Relaxed structures: CaF2

In CaF2, a fraction x of the Ca atoms was replaced by Mg. Every composition used one cell of 12 atoms with 4 of these sites, and the atoms and the lattice relaxed.

Ca3MgF8 (Pm-3m), unstable to distortion according to a learned potential, relaxed in PBE (GPAW):
{"group": "Pm-3m", "cell": {"a": 5.392}, "sites": [["Ca", "3c", 0, 0.5, 0.5], ["F", "8g", 0.2413, 0.2413, 0.2413], ["Mg", "1a", 0, 0, 0]]}

CaMgF4 (P4/mmm), relaxed in PBE (GPAW):
{"group": "P4/mmm", "cell": {"a": 3.707, "c": 5.318}, "sites": [["Ca", "1d", 0.5, 0.5, 0.5], ["F", "4i", 0, 0.5, 0.2332], ["Mg", "1a", 0, 0, 0]]}

CaMg3F8 (Pm-3m), unstable to distortion according to a learned potential, relaxed in PBE (GPAW):
{"group": "Pm-3m", "cell": {"a": 5.137}, "sites": [["Ca", "1b", 0.5, 0.5, 0.5], ["F", "8g", 0.242, 0.242, 0.242], ["Mg", "3d", 0, 0, 0.5]]}

MgF2 (Fm-3m), relaxed in PBE (GPAW):
{"group": "Fm-3m", "cell": {"a": 4.995}, "sites": [["F", "8c", 0.25, 0.25, 0.25], ["Mg", "4a", 0, 0, 0]]}
